Relaxed structures: Cu2ZnGeS4

In Cu2ZnGeS4, one S atom in 16 (site 1 of 3) was replaced by Si, I or Bi. All runs used one cell of 32 atoms, in which the atoms and the lattice relaxed.

Si substituting for S (site 1 of 3) in Cu2ZnGeS4 (Pmn21), 1 in 16, relaxed in r2SCAN:
32
Lattice="0 6.5518 -6.2129 0 -6.5997 -6.2631 -7.2702 -0.024 -6.238" pbc="T T T"
Cu -5.426 1.017 -15.587
S -5.409 -1.101 -14.704
Cu -1.749 -1.027 -12.595
Cu -5.368 -1.224 -12.426
Zn -3.694 2.206 -12.449
S -5.459 -5.505 -11.655
S -5.49 0.951 -11.666
S -3.447 -2.187 -11.604
S -1.811 1.071 -11.63
Cu -5.458 1.078 -9.389
Zn 0 -2.308 -9.318
Ge -3.572 -2.224 -9.313
Cu -1.845 1.041 -9.349
Ge -3.698 4.352 -9.288
S -3.624 -4.342 -8.583
S -5.412 -1.105 -8.643
S -3.647 2.233 -8.558
S -1.858 5.471 -8.618
S -1.861 -1.077 -8.466
S 0 2.03 -8.467
Cu -5.522 -1.004 -6.357
Ge 0 -4.407 -6.21
Cu -1.903 -1.2 -6.188
Zn -3.576 2.23 -6.211
Ge 0 2.189 -6.179
S 0 -2.294 -5.448
S -3.824 -2.163 -5.366
S -1.78 0.975 -5.428
Si 0 4.429 -5.382
Cu -1.812 1.102 -3.151
Zn 0 -2.376 -3.085
S 0 2.119 -2.177

Si substituting for S (site 1 of 3) in Cu2ZnGeS4 (Pmn21), 1 in 16, relaxed in PBEsol:
32
Lattice="0 6.4991 -6.1751 0 -6.5459 -6.2242 -7.2209 -0.0234 -6.1996" pbc="T T T"
Cu -5.388 1.009 -15.485
S -5.385 -1.077 -14.599
Cu -1.769 -1 -12.535
Zn -3.67 2.18 -12.373
Cu -5.33 -1.217 -12.347
S -5.411 -5.479 -11.566
S -3.424 -2.171 -11.554
S -5.447 0.927 -11.582
S -1.81 1.043 -11.541
Zn 0 -2.28 -9.257
Ge -3.545 -2.211 -9.257
Cu -1.833 1.033 -9.286
Cu -5.421 1.071 -9.331
Ge -3.676 4.311 -9.233
S -5.386 -1.079 -8.585
S -1.835 5.444 -8.56
S -3.598 -4.339 -8.529
S -3.623 2.183 -8.504
S -1.835 -1.054 -8.399
S 0 2.008 -8.429
Cu -5.452 -0.977 -6.335
Ge 0 -4.376 -6.175
Zn -3.551 2.203 -6.173
Cu -1.891 -1.193 -6.147
Ge 0 2.188 -6.133
S 0 -2.252 -5.417
S -3.797 -2.148 -5.354
S -1.774 0.95 -5.382
Si 0 4.44 -5.352
Zn 0 -2.354 -3.069
Cu -1.799 1.094 -3.131
S 0 2.097 -2.191

I substituting for S (site 1 of 3) in Cu2ZnGeS4 (Pmn21), 1 in 16, spin-polarized, relaxed in r2SCAN:
32
Lattice="0 6.5651 -6.2137 0 -6.63 -6.2818 -7.4694 -0.0325 -6.2478" pbc="T T T"
Cu -5.545 1.016 -15.66
S -5.487 -1.117 -14.747
Cu -2.191 -0.948 -12.649
Cu -5.572 -1.231 -12.465
Zn -3.811 2.194 -12.463
S -5.587 -5.51 -11.729
S -1.882 1.088 -11.695
S -3.721 -2.244 -11.611
S -5.579 0.901 -11.647
Cu -1.924 1.048 -9.412
Cu -5.595 1.065 -9.37
Ge -3.726 -2.269 -9.347
Ge -3.743 4.329 -9.313
Zn 0 -2.25 -8.941
S 0 1.972 -8.656
S -3.729 -4.391 -8.607
S -5.559 -1.147 -8.62
S -3.74 2.206 -8.573
S -1.91 5.451 -8.586
S -1.983 -1.085 -8.5
Cu -5.279 -0.915 -6.402
Ge 0 1.963 -6.302
Ge 0 -4.444 -6.218
Cu -1.897 -1.198 -6.217
Zn -3.658 2.227 -6.215
S 0 -2.305 -5.488
S -3.749 -2.211 -5.364
S -1.891 0.934 -5.4
I 0 4.615 -5.292
Zn 0 -2.374 -3.108
Cu -1.875 1.097 -3.123
S 0 2.109 -2.205

I substituting for S (site 1 of 3) in Cu2ZnGeS4 (Pmn21), 1 in 16, spin-polarized, relaxed in PBEsol:
32
Lattice="0 6.5096 -6.1948 0 -6.5347 -6.2212 -7.4468 -0.0126 -6.208" pbc="T T T"
Cu -5.542 1.07 -15.557
S -5.495 -1.032 -14.651
Cu -2.155 -0.934 -12.553
Cu -5.566 -1.165 -12.389
Zn -3.778 2.202 -12.397
S -5.562 -5.441 -11.621
S -3.723 -2.169 -11.56
S -1.885 1.081 -11.608
S -5.517 0.93 -11.541
Ge -3.714 -2.204 -9.283
Cu -5.57 1.099 -9.295
Cu -1.905 1.082 -9.349
Ge -3.732 4.318 -9.27
Zn 0 -2.204 -8.878
S 0 2.02 -8.633
S -3.726 -4.337 -8.54
S -5.551 -1.073 -8.55
S -3.721 2.185 -8.527
S -1.896 5.449 -8.537
S -1.952 -1.02 -8.443
Cu -5.292 -0.922 -6.345
Ge 0 1.886 -6.272
Ge 0 -4.379 -6.154
Cu -1.881 -1.152 -6.181
Zn -3.669 2.214 -6.189
S 0 -2.216 -5.454
S -3.723 -2.157 -5.352
S -1.93 0.942 -5.333
I 0 4.479 -5.314
Zn 0 -2.286 -3.095
Cu -1.877 1.111 -3.087
S 0 2.074 -2.217

Bi substituting for S (site 1 of 3) in Cu2ZnGeS4 (Pmn21), 1 in 16, spin-polarized, relaxed in r2SCAN:
32
Lattice="0 6.561 -6.2287 0 -6.6125 -6.2827 -7.4246 -0.0258 -6.2557" pbc="T T T"
Cu -5.529 1.009 -15.62
S -5.49 -1.125 -14.741
Cu -2.208 -0.914 -12.693
Cu -5.539 -1.228 -12.463
Zn -3.793 2.189 -12.484
S -5.556 -5.5 -11.682
S -5.618 0.938 -11.703
S -1.868 1.087 -11.655
S -3.681 -2.236 -11.622
Cu -1.896 1.034 -9.365
Cu -5.57 1.087 -9.416
Ge -3.669 -2.247 -9.347
Ge -3.756 4.34 -9.32
Zn 0 -2.325 -9.168
S -5.499 -1.116 -8.669
S -3.701 -4.374 -8.611
S -3.724 2.213 -8.584
S -1.925 5.471 -8.642
S -1.934 -1.099 -8.485
S 0 1.989 -8.532
Cu -5.217 -0.888 -6.438
Ge 0 -4.44 -6.213
Cu -1.885 -1.202 -6.207
Ge 0 2.116 -6.241
Zn -3.631 2.215 -6.229
S 0 -2.319 -5.451
Bi 0 4.63 -5.471
S -3.744 -2.21 -5.366
S -1.807 0.964 -5.447
Cu -1.854 1.113 -3.16
Zn 0 -2.375 -3.067
S 0 2.075 -2.174

Bi substituting for S (site 1 of 3) in Cu2ZnGeS4 (Pmn21), 1 in 16, spin-polarized, relaxed in PBEsol:
32
Lattice="0 6.5067 -6.1877 0 -6.5532 -6.2365 -7.3798 -0.0232 -6.2121" pbc="T T T"
Cu -5.498 1.008 -15.508
S -5.471 -1.092 -14.624
Cu -2.201 -0.9 -12.61
Cu -5.508 -1.218 -12.371
Zn -3.775 2.163 -12.404
S -5.508 -5.463 -11.586
S -3.66 -2.213 -11.566
S -5.576 0.918 -11.608
S -1.872 1.067 -11.561
Ge -3.642 -2.227 -9.284
Cu -1.882 1.031 -9.296
Cu -5.538 1.083 -9.347
Ge -3.737 4.303 -9.26
Zn 0 -2.295 -9.098
S -3.678 -4.365 -8.554
S -5.475 -1.084 -8.602
S -1.905 5.446 -8.577
S 0 1.973 -8.489
S -3.701 2.165 -8.53
S -1.908 -1.069 -8.412
Cu -5.179 -0.877 -6.398
Ge 0 -4.403 -6.171
Cu -1.872 -1.194 -6.159
Ge 0 2.113 -6.191
Zn -3.605 2.186 -6.192
S 0 -2.271 -5.411
S -3.72 -2.189 -5.354
S -1.804 0.942 -5.396
Bi 0 4.626 -5.435
Cu -1.842 1.106 -3.135
Zn 0 -2.344 -3.04
S 0 2.051 -2.189
